Ba2Lu2O5 (C2/m)

This crystal was built from Sr2Sc2O5 (C2/m) by replacing Sr by Ba, then replacing Sc by Lu.

How was it computed?
r2SCAN: meta-GGA DFT (VASP), gave the structure
HSE06: hybrid DFT (VASP), at the r2SCAN geometry
PBEsol: plane-wave DFT (VASP), relaxed for itself

Computing times, on virtual CPUs of a shared Intel Xeon server
Method | k-points | One run
r2SCAN (VASP) | 6×6×4 | 4.7 min on 4 CPUs
PBEsol (VASP) | 6×6×4 | 2.6 min on 4 CPUs
SCAN (VASP) | 6×6×4 | 6.4 min on 4 CPUs
HSE06 (VASP) | 3×3×2 | 3.2 min on 16 CPUs
RS-DDH (VASP) | 3×3×2 | 3.9 min on 16 CPUs
HSE06+BSE (VASP) | 6×6×4 | 36 min on 16 CPUs
One run is the wall time to compute the 9-atom cell from scratch, at fixed geometry with those k-points, plus any analysis of its bands, orbitals and charges, which differs between methods. One run of RS-DDH (VASP) leaves out the run for its permittivity. The time of a method with +BSE in its name includes its semilocal bands and screening, but not the run whose gap it borrows.

Optical values are for the mean permittivity over polarisations, from direct transitions, broadened by 0.1 eV or more, and lack excitons, local fields and phonons. They have a k-mesh of their own (8×8×6), which can leave them a few per cent off. For HSE06 they come from the transitions of r2SCAN, all moved by the difference between the direct gaps, which can jump by a few tenths of an eV where that gap changes its k-point or its bands. The onset of absorption is not the band gap. In tests on known crystals, it was typically 23% too low in PBEsol and 8% too low in r2SCAN, but 9% too high with the hybrid HSE06. In tests on transparent crystals, the index at 589 nm was typically 11% too high in PBEsol and 6% too high in r2SCAN, and 3 or 4% off with the hybrid HSE06.

Where are the atoms?
data_Ba2Lu2O5
_symmetry_space_group_name_H-M 'C2/m'
_symmetry_Int_Tables_number 12
_cell_length_a 12.269
_cell_length_b 4.374
_cell_length_c 6.432
_cell_angle_alpha 90
_cell_angle_beta 110.98
_cell_angle_gamma 90
loop_
_atom_site_label
_atom_site_fract_x
_atom_site_fract_y
_atom_site_fract_z
O1 0 0 0
O2 0.1516 0 0.557
O3 0.3328 0 0.0617
Lu1 0.8548 0 0.1241
Ba1 0.6135 0 0.3234

What does the calculation predict?
Property | Method and value
Band gap (eV) | r2SCAN gives 3.73, HSE06 gives 4.72, PBEsol gives 3.14
Formation energy (eV/atom) | r2SCAN gives −3.358, PBEsol gives −3.151
Volume per atom (Å³) | r2SCAN gives 17.90, PBEsol gives 17.48
Onset of strong absorption (10 per μm), in eV | r2SCAN gives 4.71, HSE06 gives 5.60, PBEsol gives 4.22
Reflectance at 589 nm (%) | r2SCAN gives 11.5, HSE06 gives 10.2, PBEsol gives 13.6
Refractive index at 589 nm | r2SCAN gives 2.03, HSE06 gives 1.94, PBEsol gives 2.17

In r2SCAN the gap is nearly direct; the valence edge is mainly O p. Excitons were added by the Bethe-Salpeter equation (HSE06+BSE, in VASP), on r2SCAN bands moved rigidly to the gap of HSE06. The equation's k-mesh and limited bands can put its refractive index 5% off, or 10% near the absorption edge. HSE06's gap is often 1 to 3 eV too narrow in a wide-gap crystal, and about 1 eV in a thin film, which puts the excitons too low by as much, and an index up to 15% too high. In HSE06+BSE, the mean refractive index at 589 nm is 2.00.

What is known of its stability?
At 0 K, the machine-learned potential MACE-MPA-0 finds a vibration that is very soft or unstable.